Relaxed structures: SnGe2SeTe2

In SnGe2SeTe2, one Se atom in 4 was replaced by P, S or As. All runs used one cell of 24 atoms, in which the atoms and the lattice relaxed.

SnGe2SeTe2 (P3m1), relaxed in rev-vdW-DF2 (VASP):
{"group": "P3m1", "cell": {"a": 4.216, "c": 10.751}, "sites": [["Ge", "1b", "1/3", "2/3", 0.3524], ["Ge", "1c", "2/3", "1/3", 0.6437], ["Se", "1a", 0, 0, 0.5262], ["Sn", "1a", 0, 0, 0.9969], ["Te", "1b", "1/3", "2/3", 0.8319], ["Te", "1c", "2/3", "1/3", 0.2119]]}

SnGe2SeTe2 (P3m1), relaxed in LDA (CP2K):
{"group": "P3m1", "cell": {"a": 4.139, "c": 10.513}, "sites": [["Ge", "1b", "1/3", "2/3", 0.3539], ["Ge", "1c", "2/3", "1/3", 0.6433], ["Se", "1a", 0, 0, 0.5253], ["Sn", "1a", 0, 0, 0.9969], ["Te", "1b", "1/3", "2/3", 0.8315], ["Te", "1c", "2/3", "1/3", 0.2121]]}

P substituting for Se in SnGe2SeTe2 (P3m1), 1 in 4, relaxed in rev-vdW-DF2 (VASP):
{"group": "P3m1", "cell": {"a": 8.298, "c": 10.877}, "sites": [["Ge", "1b", "1/3", "2/3", 0.359], ["Ge", "1c", "2/3", "1/3", 0.6465], ["Ge", "3d", 0.1661, 0.3323, 0.642], ["Ge", "3d", 0.3055, 0.1527, 0.3627], ["P", "1a", 0, 0, 0.4775], ["Se", "3d", 0.0037, 0.5019, 0.4752], ["Sn", "1a", 0, 0, 0.0022], ["Sn", "3d", 0.5022, 0.0044, 0.0026], ["Te", "1b", "1/3", "2/3", 0.7843], ["Te", "1c", "2/3", "1/3", 0.1664], ["Te", "3d", 0.1662, 0.3323, 0.1677], ["Te", "3d", 0.3338, 0.1669, 0.7871]]}

P substituting for Se in SnGe2SeTe2 (P3m1), 1 in 4, relaxed in LDA (CP2K):
{"group": "P3m1", "cell": {"a": 8.143, "c": 10.666}, "sites": [["Ge", "1b", "1/3", "2/3", 0.3591], ["Ge", "1c", "2/3", "1/3", 0.6448], ["Ge", "3d", 0.1657, 0.3315, 0.6409], ["Ge", "3d", 0.3069, 0.1535, 0.3636], ["P", "1a", 0, 0, 0.4784], ["Se", "3d", 0.003, 0.5015, 0.4753], ["Sn", "1a", 0, 0, 0.0028], ["Sn", "3d", 0.5023, 0.0045, 0.0034], ["Te", "1b", "1/3", "2/3", 0.7835], ["Te", "1c", "2/3", "1/3", 0.1674], ["Te", "3d", 0.1663, 0.3326, 0.168], ["Te", "3d", 0.3336, 0.1668, 0.7862]]}

S substituting for Se in SnGe2SeTe2 (P3m1), 1 in 4, relaxed in rev-vdW-DF2 (VASP):
{"group": "P3m1", "cell": {"a": 8.411, "c": 10.715}, "sites": [["Ge", "1b", "1/3", "2/3", 0.3567], ["Ge", "1c", "2/3", "1/3", 0.6462], ["Ge", "3d", 0.1685, 0.337, 0.6453], ["Ge", "3d", 0.3179, 0.1589, 0.359], ["S", "1a", 0, 0, 0.468], ["Se", "3d", 0.0022, 0.5011, 0.4745], ["Sn", "1a", 0, 0, 0.0007], ["Sn", "3d", 0.5024, 0.0048, 0.004], ["Te", "1b", "1/3", "2/3", 0.7866], ["Te", "1c", "2/3", "1/3", 0.1726], ["Te", "3d", 0.1662, 0.3324, 0.1686], ["Te", "3d", 0.3334, 0.1667, 0.7877]]}

S substituting for Se in SnGe2SeTe2 (P3m1), 1 in 4, relaxed in LDA (CP2K):
{"group": "P3m1", "cell": {"a": 8.258, "c": 10.467}, "sites": [["Ge", "1b", "1/3", "2/3", 0.3565], ["Ge", "1c", "2/3", "1/3", 0.6444], ["Ge", "3d", 0.1681, 0.3362, 0.6435], ["Ge", "3d", 0.3187, 0.1594, 0.3598], ["S", "1a", 0, 0, 0.47], ["Se", "3d", 0.0018, 0.5009, 0.4752], ["Sn", "1a", 0, 0, 0.0008], ["Sn", "3d", 0.5023, 0.0047, 0.004], ["Te", "1b", "1/3", "2/3", 0.7863], ["Te", "1c", "2/3", "1/3", 0.1735], ["Te", "3d", 0.1662, 0.3325, 0.1691], ["Te", "3d", 0.3331, 0.1666, 0.7872]]}

As substituting for Se in SnGe2SeTe2 (P3m1), 1 in 4, relaxed in rev-vdW-DF2 (VASP):
{"group": "P3m1", "cell": {"a": 8.341, "c": 10.823}, "sites": [["As", "1a", 0, 0, 0.4809], ["Ge", "1b", "1/3", "2/3", 0.3576], ["Ge", "1c", "2/3", "1/3", 0.647], ["Ge", "3d", 0.1649, 0.3299, 0.644], ["Ge", "3d", 0.3199, 0.1599, 0.3599], ["Se", "3d", 0.0016, 0.5008, 0.4746], ["Sn", "1a", 0, 0, 0.0029], ["Sn", "3d", 0.501, 0.0019, 0.0014], ["Te", "1b", "1/3", "2/3", 0.7878], ["Te", "1c", "2/3", "1/3", 0.1653], ["Te", "3d", 0.1666, 0.3332, 0.1673], ["Te", "3d", 0.3334, 0.1667, 0.7882]]}

As substituting for Se in SnGe2SeTe2 (P3m1), 1 in 4, relaxed in LDA (CP2K):
{"group": "P3m1", "cell": {"a": 8.223, "c": 10.488}, "sites": [["As", "1a", 0, 0, 0.4814], ["Ge", "1b", "1/3", "2/3", 0.3572], ["Ge", "1c", "2/3", "1/3", 0.6454], ["Ge", "3d", 0.1649, 0.3297, 0.6432], ["Ge", "3d", 0.3192, 0.1596, 0.3596], ["Se", "3d", 0.0014, 0.5007, 0.4749], ["Sn", "1a", 0, 0, 0.0023], ["Sn", "3d", 0.5014, 0.0029, 0.0008], ["Te", "1b", "1/3", "2/3", 0.7883], ["Te", "1c", "2/3", "1/3", 0.1666], ["Te", "3d", 0.1667, 0.3335, 0.1677], ["Te", "3d", 0.3338, 0.1669, 0.7893]]}
